Relaxed structures: Mo3NbS8

The amount of P in Mo3NbS8 was varied, by putting it in place of one S atom (site 4 of 4) in cells of 36 and 12 atoms. In each cell the atoms and the lattice relaxed.

Mo3NbS8 (P-6m2), relaxed in r2SCAN+D3(BJ)-ATM:
{"group": "P-6m2", "cell": {"a": 3.215, "c": 24.794}, "sites": [["Mo", "1f", "2/3", "1/3", 0.5], ["Mo", "2h", "1/3", "2/3", 0.2503], ["Nb", "1e", "2/3", "1/3", 0], ["S", "2h", "1/3", "2/3", 0.0643], ["S", "2h", "1/3", "2/3", 0.4379], ["S", "2i", "2/3", "1/3", 0.1882], ["S", "2i", "2/3", "1/3", 0.3123]]}

P substituting for S (site 4 of 4) in Mo3NbS8 (P-6m2), 4.17% P, relaxed in r2SCAN+D3(BJ):
{"group": "P31m", "cell": {"a": 5.574, "c": 24.294}, "sites": [["Mo", "1a", 0, 0, 0.2523], ["Mo", "1a", 0, 0, 0.7471], ["Mo", "2b", "1/3", "2/3", 0.2524], ["Mo", "2b", "1/3", "2/3", 0.7467], ["Mo", "3c", 0, 0.3334, 0.5012], ["Nb", "3c", 0, 0.3333, 0.9996], ["P", "1a", 0, 0, 0.5646], ["S", "1a", 0, 0, 0.065], ["S", "1a", 0, 0, 0.4384], ["S", "1a", 0, 0, 0.9342], ["S", "2b", "1/3", "2/3", 0.065], ["S", "2b", "1/3", "2/3", 0.438], ["S", "2b", "1/3", "2/3", 0.564], ["S", "2b", "1/3", "2/3", 0.9342], ["S", "3c", 0, 0.3317, 0.6837], ["S", "3c", 0, 0.3333, 0.3155], ["S", "3c", 0, 0.3334, 0.1891], ["S", "3c", 0, 0.3339, 0.8102]]}

P substituting for S (site 4 of 4) in Mo3NbS8 (P-6m2), 4.17% P, relaxed in PBE+D3(BJ):
{"group": "P31m", "cell": {"a": 5.533, "c": 23.774}, "sites": [["Mo", "1a", 0, 0, 0.2522], ["Mo", "1a", 0, 0, 0.7473], ["Mo", "2b", "1/3", "2/3", 0.2522], ["Mo", "2b", "1/3", "2/3", 0.7467], ["Mo", "3c", 0, 0.3338, 0.5013], ["Nb", "3c", 0, 0.3333, 0.9995], ["P", "1a", 0, 0, 0.5671], ["S", "1a", 0, 0, 0.067], ["S", "1a", 0, 0, 0.4368], ["S", "1a", 0, 0, 0.932], ["S", "2b", "1/3", "2/3", 0.067], ["S", "2b", "1/3", "2/3", 0.4362], ["S", "2b", "1/3", "2/3", 0.5659], ["S", "2b", "1/3", "2/3", 0.932], ["S", "3c", 0, 0.3308, 0.6818], ["S", "3c", 0, 0.3332, 0.3172], ["S", "3c", 0, 0.3334, 0.187], ["S", "3c", 0, 0.3342, 0.8122]]}

P substituting for S (site 4 of 4) in Mo3NbS8 (P-6m2), 4.17% P, relaxed in r2SCAN+D3(BJ)-ATM:
{"group": "P31m", "cell": {"a": 5.583, "c": 24.527}, "sites": [["Mo", "1a", 0, 0, 0.2523], ["Mo", "1a", 0, 0, 0.7469], ["Mo", "2b", "1/3", "2/3", 0.2524], ["Mo", "2b", "1/3", "2/3", 0.7466], ["Mo", "3c", 0, 0.3334, 0.5015], ["Nb", "3c", 0, 0.3333, 0.9995], ["P", "1a", 0, 0, 0.5641], ["S", "1a", 0, 0, 0.0643], ["S", "1a", 0, 0, 0.4392], ["S", "1a", 0, 0, 0.9348], ["S", "2b", "1/3", "2/3", 0.0643], ["S", "2b", "1/3", "2/3", 0.4389], ["S", "2b", "1/3", "2/3", 0.5636], ["S", "2b", "1/3", "2/3", 0.9348], ["S", "3c", 0, 0.3319, 0.6842], ["S", "3c", 0, 0.3333, 0.3149], ["S", "3c", 0, 0.3333, 0.1897], ["S", "3c", 0, 0.3338, 0.8094]]}

P substituting for S (site 4 of 4) in Mo3NbS8 (P-6m2), 12.5% P, relaxed in r2SCAN+D3(BJ):
12
Lattice="-1.612 -2.7921 0 3.224 0 0 0 0 24.247" pbc="T T T"
S 1.612 -0.931 1.578
S 0 -1.861 4.593
Mo 1.612 -0.931 6.129
S 0 -1.861 7.66
S 1.612 -0.931 10.61
Mo 0 -1.861 12.164
P 1.612 -0.931 13.678
S 0 -1.861 16.567
Mo 1.612 -0.931 18.103
S 0 -1.861 19.639
S 1.612 -0.931 22.648
Nb 0 -1.861 24.236

P substituting for S (site 4 of 4) in Mo3NbS8 (P-6m2), 12.5% P, relaxed in PBE+D3(BJ):
12
Lattice="-1.5967 -2.7655 0 3.1933 0 0 0 0 23.7495" pbc="T T T"
S 1.597 -0.922 1.589
S 0 -1.844 4.447
Mo 1.597 -0.922 5.998
S 0 -1.844 7.544
S 1.597 -0.922 10.357
Mo 0 -1.844 11.917
P 1.597 -0.922 13.482
S 0 -1.844 16.173
Mo 1.597 -0.922 17.727
S 0 -1.844 19.277
S 1.597 -0.922 22.127
Nb 0 -1.844 23.733

P substituting for S (site 4 of 4) in Mo3NbS8 (P-6m2), 12.5% P, relaxed in r2SCAN+D3(BJ)-ATM:
12
Lattice="-1.6148 -2.7969 0 3.2296 0 0 0 0 24.4662" pbc="T T T"
S 1.615 -0.932 1.576
S 0 -1.865 4.651
Mo 1.615 -0.932 6.187
S 0 -1.865 7.717
S 1.615 -0.932 10.726
Mo 0 -1.865 12.281
P 1.615 -0.932 13.792
S 0 -1.865 16.725
Mo 1.615 -0.932 18.26
S 0 -1.865 19.796
S 1.615 -0.932 22.866
Nb 0 -1.865 24.454
